Relaxed structures: Fe4CoNi3

The amount of Pt in Fe4CoNi3 was varied, by putting it in place of one Ni atom (site 3 of 3) in cells of 32 and 16 atoms. In each cell the atoms and the lattice relaxed.

Pt substituting for Ni (site 3 of 3) in Fe4CoNi3 (Cmmm), 8.33% Pt, spin-polarized, relaxed in PBEsol (VASP):
{"group": "Fmmm", "cell": {"a": 10.001, "b": 10.01, "c": 13.991}, "sites": [["Co", "8f", 0.25, 0.25, 0.25], ["Co", "8h", 0, 0.2455, 0.5], ["Fe", "32p", 0.124, 0.1247, 0.3747], ["Fe", "32p", 0.1281, 0.1286, 0.1277], ["Ni", "4b", 0, 0, 0.5], ["Ni", "8c", 0, 0.25, 0.25], ["Ni", "8d", 0.25, 0, 0.25], ["Ni", "8e", 0.25, 0.25, 0], ["Ni", "8g", 0.2458, 0, 0.5], ["Ni", "8i", 0, 0, 0.2494], ["Pt", "4a", 0, 0, 0]]}

Pt substituting for Ni (site 3 of 3) in Fe4CoNi3 (Cmmm), 16.7% Pt, spin-polarized, relaxed in PBEsol (VASP):
{"group": "Immm", "cell": {"a": 5.034, "b": 7.017, "c": 10.074}, "sites": [["Co", "4j", 0, 0.5, 0.2477], ["Fe", "16o", 0.2462, 0.2568, 0.1276], ["Ni", "2a", 0, 0, 0], ["Ni", "2c", 0, 0, 0.5], ["Ni", "2d", 0, 0.5, 0], ["Ni", "4i", 0, 0, 0.2486], ["Pt", "2b", 0, 0.5, 0.5]]}
